Relaxed structures: PdNi

Biaxial strain was applied to PdNi in the (10-10) plane. Positive strain is tensile. The atoms and the rest of the lattice relaxed, so that the only stress is the imposed one.

PdNi (P-6m2), -1.5% biaxial strain in the (10-10) plane, spin-polarized, relaxed in PBE (GPAW):
{"group": "Amm2", "cell": {"a": 4.166, "b": 2.665, "c": 4.769}, "sites": [["Ni", "2a", 0, 0, 0.0038], ["Pd", "2b", 0.5, 0, 0.3295]]}

PdNi (P-6m2), -0.75% biaxial strain in the (10-10) plane, spin-polarized, relaxed in PBE (GPAW):
{"group": "Amm2", "cell": {"a": 4.197, "b": 2.685, "c": 4.726}, "sites": [["Ni", "2a", 0, 0, 0.002], ["Pd", "2b", 0.5, 0, 0.3314]]}

PdNi (P-6m2), +0.75% biaxial strain in the (10-10) plane, spin-polarized, relaxed in PBE (GPAW):
{"group": "Amm2", "cell": {"a": 4.261, "b": 2.726, "c": 4.649}, "sites": [["Ni", "2a", 0, 0, 0.002], ["Pd", "2b", 0.5, 0, 0.6646]]}

PdNi (P-6m2), +1.5% biaxial strain in the (10-10) plane, spin-polarized, relaxed in PBE (GPAW):
{"group": "Amm2", "cell": {"a": 4.293, "b": 2.746, "c": 4.613}, "sites": [["Ni", "2a", 0, 0, 0.0041], ["Pd", "2b", 0.5, 0, 0.6625]]}

PdNi (P-6m2), +1.5% biaxial strain in the (10-10) plane, other dimensions held, spin-polarized, relaxed in PBE (GPAW):
{"group": "Amm2", "cell": {"a": 4.293, "b": 2.746, "c": 4.686}, "sites": [["Ni", "2a", 0, 0, 0.0019], ["Pd", "2b", 0.5, 0, 0.6647]]}
